Relaxed structures: As2Te3

In As2Te3, one Te atom in 21 (6-fold site) was replaced by Zr or Rh. All runs used one cell of 35 atoms, in which the atoms and the lattice relaxed.

Zr substituting for Te (6-fold site) in As2Te3 (R-3m), 1 in 21, relaxed in r2SCAN+D3(BJ) (VASP):
35
Lattice="-1.9635 -10.6586 0.0095 8.2383 -7.18 -0.053 -6.2058 1.2371 9.7246" pbc="T T T"
Te 4.152 -14.171 0.013
Te 2.239 -10.575 0.012
Te 3.966 -6.904 0.02
Zr 0.054 -1.084 0.309
As -1.917 -8.878 1.449
As 2.13 -8.315 1.701
As 5.86 -7.965 1.695
As -0.005 -5.163 1.688
As 4.309 -12.049 1.947
As 3.992 -4.813 1.851
As 0.182 -11.723 2.152
Te 0.011 -2.126 3.188
Te 4.188 -16.47 3.264
Te -0.048 -9.315 3.341
Te 4.197 -9.285 3.398
Te 1.976 -5.877 3.388
Te -1.915 -5.842 3.449
Te 2.402 -13.065 3.762
Te 2.078 -10.48 5.886
Te -4.138 -6.779 6.002
Te -1.964 -10.586 6.329
Te 0.006 -6.944 6.25
Te -2.059 -3.342 6.277
Te -4.031 0.346 6.294
Te -0.131 -14.269 6.471
As 2.161 -8.141 7.286
As -4.191 -4.453 7.375
As -0.175 -12.062 7.916
As -4.096 -11.938 7.988
As -1.911 -8.465 7.953
As 0.545 -5.252 8.234
As -6.379 -8.854 8.528
Te 0.059 -9.28 9.618
Te -4.202 -2.14 9.644
Te -6.169 -5.974 9.681

Zr substituting for Te (6-fold site) in As2Te3 (R-3m), 1 in 21, relaxed in rev-vdW-DF2 (VASP):
35
Lattice="-2.0396 -10.6247 -0.052 8.25 -7.1008 -0.047 -6.1925 1.2422 9.5233" pbc="T T T"
Te 4.138 -14.097 -0.078
Te 2.153 -10.524 -0.054
Te 4.016 -6.898 -0.04
Zr 0.01 -1.092 0.308
As -2.005 -8.896 1.376
As 2.088 -8.259 1.739
As 5.891 -7.964 1.748
As -0.071 -5.01 1.664
As 4.231 -11.947 1.821
As 4.017 -4.688 1.814
As 0.148 -11.621 2.045
Te 4.177 -16.347 3.227
Te 0.043 -2.148 3.241
Te -0.069 -9.219 3.362
Te -2.01 -5.879 3.402
Te 1.992 -5.817 3.366
Te 4.124 -9.293 3.5
Te 2.249 -12.987 3.6
Te 2.077 -10.46 5.742
Te -2.016 -10.485 6.004
Te -4.16 -6.92 5.967
Te -0.035 -6.816 6.035
Te 4.224 -6.765 5.981
Te -2.014 -3.387 6.021
Te -0.056 -14.182 6.19
As 2.133 -8.033 7.138
As -4.124 -4.537 7.338
As -0.085 -11.906 7.628
As -4.116 -11.827 7.62
As -2.044 -8.273 7.639
As 0.466 -5.14 8.149
As -6.544 -8.743 8.213
Te 0.063 -9.199 9.393
Te -6.164 -5.871 9.413
Te -4.17 -2.094 9.442

Rh substituting for Te (6-fold site) in As2Te3 (R-3m), 1 in 21, relaxed in r2SCAN+D3(BJ) (VASP):
{"group": "R-3", "cell": {"a": 10.942, "c": 26.739}, "sites": [["As", "6c", 0, 0, 0.3993], ["As", "18f", 0.0368, 0.1951, 0.0581], ["As", "18f", 0.061, 0.2445, 0.2688], ["Rh", "3a", 0, 0, 0], ["Te", "6c", 0, 0, 0.21], ["Te", "18f", 0.0422, 0.2348, 0.6661], ["Te", "18f", 0.0463, 0.2331, 0.8776], ["Te", "18f", 0.0501, 0.2399, 0.458]]}

Rh substituting for Te (6-fold site) in As2Te3 (R-3m), 1 in 21, relaxed in rev-vdW-DF2 (VASP):
{"group": "R-3", "cell": {"a": 10.9, "c": 27.354}, "sites": [["As", "6c", 0, 0, 0.4003], ["As", "18f", 0.04, 0.2015, 0.0563], ["As", "18f", 0.0544, 0.2428, 0.2675], ["Rh", "3a", 0, 0, 0], ["Te", "6c", 0, 0, 0.2093], ["Te", "18f", 0.0444, 0.2389, 0.4577], ["Te", "18f", 0.0455, 0.2358, 0.6661], ["Te", "18f", 0.0477, 0.2354, 0.8777]]}
